Relaxed structures: Ge3Si2

One point defect at a time was put into Ge3Si2: Si vacancy (site 1 of 2); Ge vacancy (site 3 of 4); Ge vacancy (site 4 of 4). The perfect cell has 30 atoms. Its lattice was held, and the atoms relaxed.

Ge3Si2 (I-4m2), relaxed in r2SCAN+rVV10:
{"group": "I-4m2", "cell": {"a": 3.931, "c": 27.743}, "sites": [["Ge", "2b", 0, 0, 0.5], ["Ge", "2c", 0, 0.5, 0.25], ["Ge", "4f", 0, 0.5, 0.0517], ["Ge", "4f", 0, 0.5, 0.6507], ["Si", "4e", 0, 0, 0.1011], ["Si", "4e", 0, 0, 0.2996]]}

A neutral Si vacancy (site 1 of 2) in Ge3Si2 (I-4m2), 30-atom cell, relaxed in r2SCAN:
29
Lattice="-3.9408 -3.9408 0 -3.9408 7.8817 0 1.9704 1.9704 -13.9146" pbc="T T T"
Ge -3.941 1.97 -12.499
Ge 0.018 1.98 -12.513
Ge -3.959 5.902 -12.513
Si 0 0 -11.124
Si -3.939 3.942 -11.115
Si -0.001 3.94 -11.115
Ge -1.972 0.003 -9.717
Ge -1.97 3.941 -9.713
Ge -1.969 7.879 -9.717
Si -1.97 -1.97 -8.314
Si -1.97 1.969 -8.317
Si -1.971 5.912 -8.317
Ge -3.941 1.97 -6.924
Ge -0.007 1.955 -6.919
Ge -3.934 5.927 -6.919
Si -3.917 -0.02 -5.534
Si 0 0 -5.463
Si -3.964 3.961 -5.534
Ge -1.97 3.941 -4.209
Ge -1.993 -0.062 -4.082
Ge -5.888 4.003 -4.082
Si -5.921 1.977 -2.799
Si -1.96 1.964 -2.799
Ge -3.824 -1.945 -1.591
Ge -4.058 5.886 -1.591
Ge -3.941 1.97 -1.405
Ge 0 0 -0.129
Ge -3.924 -0.04 -0.039
Ge -3.958 3.981 -0.039

A neutral Si vacancy (site 1 of 2) in Ge3Si2 (I-4m2), 30-atom cell, relaxed in PBEsol:
29
Lattice="-3.9385 -3.9385 0 -3.9385 7.877 0 1.9693 1.9693 -13.8961" pbc="T T T"
Ge -3.939 1.969 -12.499
Ge 0.032 1.983 -12.514
Ge -3.97 5.894 -12.514
Si 0 0 -11.118
Si -3.935 3.938 -11.106
Si -0.004 3.939 -11.106
Ge -1.973 0.005 -9.703
Ge -1.969 3.939 -9.697
Ge -1.965 7.872 -9.703
Si -1.969 -1.969 -8.293
Si -1.97 1.97 -8.296
Si -1.968 5.907 -8.296
Ge -0.01 1.942 -6.889
Ge -3.939 1.969 -6.896
Ge -3.928 5.935 -6.889
Si -3.901 -0.026 -5.511
Si -3.976 3.964 -5.511
Si 0 0 -5.406
Ge -1.969 3.939 -4.208
Ge -2.003 -0.119 -4.006
Ge -5.874 4.058 -4.006
Si -5.921 1.973 -2.79
Si -1.956 1.966 -2.79
Ge -3.743 -1.933 -1.674
Ge -4.134 5.872 -1.674
Ge -3.939 1.969 -1.394
Ge 0 0 -0.185
Ge -3.914 -0.064 -0.055
Ge -3.963 4.002 -0.055

A neutral Si vacancy (site 1 of 2) in Ge3Si2 (I-4m2), 30-atom cell, relaxed in r2SCAN+rVV10:
29
Lattice="-3.9306 -3.9306 0 -3.9306 7.8612 0 1.9653 1.9653 -13.8715" pbc="T T T"
Ge -3.931 1.965 -12.468
Ge 0.024 1.977 -12.484
Ge -3.955 5.885 -12.484
Si 0 0 -11.096
Si -3.928 3.931 -11.085
Si -0.002 3.93 -11.085
Ge -1.968 0.004 -9.688
Ge -1.965 3.931 -9.684
Ge -1.963 7.857 -9.688
Si -1.965 -1.965 -8.285
Si -1.965 1.965 -8.288
Si -1.965 5.897 -8.288
Ge -0.008 1.944 -6.889
Ge -3.931 1.965 -6.896
Ge -3.922 5.917 -6.889
Si -3.903 -0.022 -5.512
Si -3.958 3.953 -5.512
Si 0 0 -5.422
Ge -1.965 3.931 -4.198
Ge -1.996 -0.081 -4.04
Ge -5.865 4.012 -4.04
Si -5.905 1.968 -2.787
Si -1.956 1.962 -2.787
Ge -3.789 -1.932 -1.615
Ge -4.072 5.863 -1.615
Ge -3.931 1.965 -1.394
Ge 0 0 -0.153
Ge -3.91 -0.047 -0.044
Ge -3.951 3.977 -0.044

A neutral Ge vacancy (site 3 of 4) in Ge3Si2 (I-4m2), 30-atom cell, relaxed in r2SCAN:
29
Lattice="-3.9408 -3.9408 0 -3.9408 7.8817 0 1.9704 1.9704 -13.9146" pbc="T T T"
Ge -1.971 1.843 -13.907
Ge -2.002 5.871 -13.894
Ge -0.005 1.909 -12.454
Ge -3.977 5.829 -12.455
Ge -3.953 1.898 -12.441
Si -3.956 3.871 -11.054
Si -0.02 3.871 -11.052
Si -3.958 7.812 -11.064
Ge -1.989 -0.061 -9.653
Ge -1.986 7.813 -9.656
Ge -1.99 3.879 -9.649
Si -5.925 5.847 -8.253
Si -1.987 1.909 -8.25
Si -1.992 5.851 -8.249
Ge -3.961 1.917 -6.858
Ge -0.017 1.898 -6.855
Ge -3.955 5.868 -6.847
Si -3.921 -0.075 -5.464
Si -3.987 3.902 -5.458
Si -3.965 7.829 -5.389
Si -2.004 -0.024 -4.1
Ge -1.983 3.88 -4.141
Ge -5.912 3.968 -3.988
Si -5.94 1.916 -2.738
Si -1.973 1.881 -2.748
Ge -3.815 -2.035 -1.556
Ge -4.069 5.81 -1.52
Ge -3.957 1.89 -1.35
Ge -3.964 7.813 -0.067

A neutral Ge vacancy (site 3 of 4) in Ge3Si2 (I-4m2), 30-atom cell, relaxed in PBEsol:
29
Lattice="-3.9385 -3.9385 0 -3.9385 7.877 0 1.9693 1.9693 -13.8961" pbc="T T T"
Ge -2.008 5.896 -13.893
Ge 0.011 1.914 -12.458
Ge -3.988 5.823 -12.458
Ge -3.951 1.899 -12.44
Si -3.955 7.808 -11.059
Si -3.951 3.869 -11.046
Si -0.023 3.872 -11.044
Ge -1.989 -0.057 -9.639
Ge -1.988 3.877 -9.632
Ge -1.982 7.806 -9.64
Si -1.987 1.909 -8.227
Si -5.923 5.843 -8.23
Si -1.989 5.846 -8.226
Ge -3.958 1.913 -6.828
Ge -0.022 1.883 -6.822
Ge -3.95 5.877 -6.816
Si -3.902 -0.084 -5.437
Si -3.998 3.905 -5.436
Si -3.97 7.821 -5.326
Ge -1.982 3.877 -4.14
Si -2.016 -0.092 -4.011
Ge -5.898 4.01 -3.917
Si -5.939 1.91 -2.724
Si -1.969 1.882 -2.739
Ge -3.729 -2.013 -1.652
Ge -4.153 5.798 -1.614
Ge -3.952 1.891 -1.336
Ge -3.959 7.814 -0.131
Ge -3.93 -0.15 -0.009

A neutral Ge vacancy (site 3 of 4) in Ge3Si2 (I-4m2), 30-atom cell, relaxed in r2SCAN+rVV10:
29
Lattice="-3.9306 -3.9306 0 -3.9306 7.8612 0 1.9653 1.9653 -13.8715" pbc="T T T"
Ge -1.962 1.835 -13.867
Ge -2 5.865 -13.857
Ge -3.944 1.894 -12.41
Ge 0.003 1.906 -12.424
Ge -3.972 5.813 -12.426
Si -3.945 3.861 -11.025
Si -0.021 3.863 -11.022
Si -3.948 7.792 -11.035
Ge -1.984 -0.059 -9.624
Ge -1.984 3.869 -9.619
Ge -1.979 7.792 -9.626
Si -1.981 1.905 -8.221
Si -5.91 5.832 -8.223
Si -1.986 5.835 -8.22
Ge -3.95 1.91 -6.83
Ge -0.019 1.887 -6.825
Ge -3.943 5.859 -6.818
Si -3.905 -0.079 -5.44
Si -3.979 3.894 -5.437
Si -3.957 7.807 -5.349
Si -2.006 -0.054 -4.05
Ge -1.978 3.87 -4.13
Ge -5.888 3.972 -3.952
Si -5.924 1.908 -2.725
Si -1.97 1.879 -2.737
Ge -3.785 -2.017 -1.578
Ge -4.089 5.789 -1.55
Ge -3.946 1.888 -1.34
Ge -3.953 7.793 -0.092

A neutral Ge vacancy (site 4 of 4) in Ge3Si2 (I-4m2), 30-atom cell, relaxed in r2SCAN:
{"group": "F222", "cell": {"a": 5.573, "b": 16.72, "c": 27.829}, "sites": [["Ge", "4d", 0.25, 0.25, 0.75], ["Ge", "8f", 0, 0.1679, 0.5], ["Ge", "8g", 0, 0, 0.1966], ["Ge", "8g", 0, 0, 0.4087], ["Ge", "8i", 0.25, 0.0836, 0.25], ["Ge", "16k", 0.0001, 0.1665, 0.6973], ["Ge", "16k", 0.0017, 0.1644, 0.0977], ["Si", "8h", 0.25, 0.25, 0.1476], ["Si", "8h", 0.25, 0.25, 0.5509], ["Si", "16k", 0.2237, 0.0821, 0.0416], ["Si", "16k", 0.2434, 0.0823, 0.6462]]}

A neutral Ge vacancy (site 4 of 4) in Ge3Si2 (I-4m2), 30-atom cell, relaxed in PBEsol:
{"group": "F222", "cell": {"a": 5.57, "b": 16.71, "c": 27.792}, "sites": [["Ge", "4c", 0.25, 0.25, 0.25], ["Ge", "8f", 0, 0.1672, 0], ["Ge", "8g", 0, 0, 0.0881], ["Ge", "8g", 0, 0, 0.3041], ["Ge", "8i", 0.25, 0.084, 0.75], ["Ge", "16k", 0.0004, 0.1667, 0.1967], ["Ge", "16k", 0.0037, 0.1628, 0.5967], ["Si", "8h", 0.25, 0.25, 0.0511], ["Si", "8h", 0.25, 0.25, 0.6464], ["Si", "16k", 0.207, 0.0789, 0.5373], ["Si", "16k", 0.2403, 0.0818, 0.1449]]}

A neutral Ge vacancy (site 4 of 4) in Ge3Si2 (I-4m2), 30-atom cell, relaxed in r2SCAN+rVV10:
{"group": "F222", "cell": {"a": 5.559, "b": 16.676, "c": 27.743}, "sites": [["Ge", "4d", 0.25, 0.25, 0.75], ["Ge", "8f", 0, 0.1682, 0.5], ["Ge", "8g", 0, 0, 0.1964], ["Ge", "8g", 0, 0, 0.4102], ["Ge", "8i", 0.25, 0.0837, 0.25], ["Ge", "16k", 0.0003, 0.1665, 0.6972], ["Ge", "16k", 0.0022, 0.164, 0.0975], ["Si", "8h", 0.25, 0.25, 0.1474], ["Si", "8h", 0.25, 0.25, 0.5511], ["Si", "16k", 0.2169, 0.0818, 0.04], ["Si", "16k", 0.2419, 0.082, 0.6457]]}
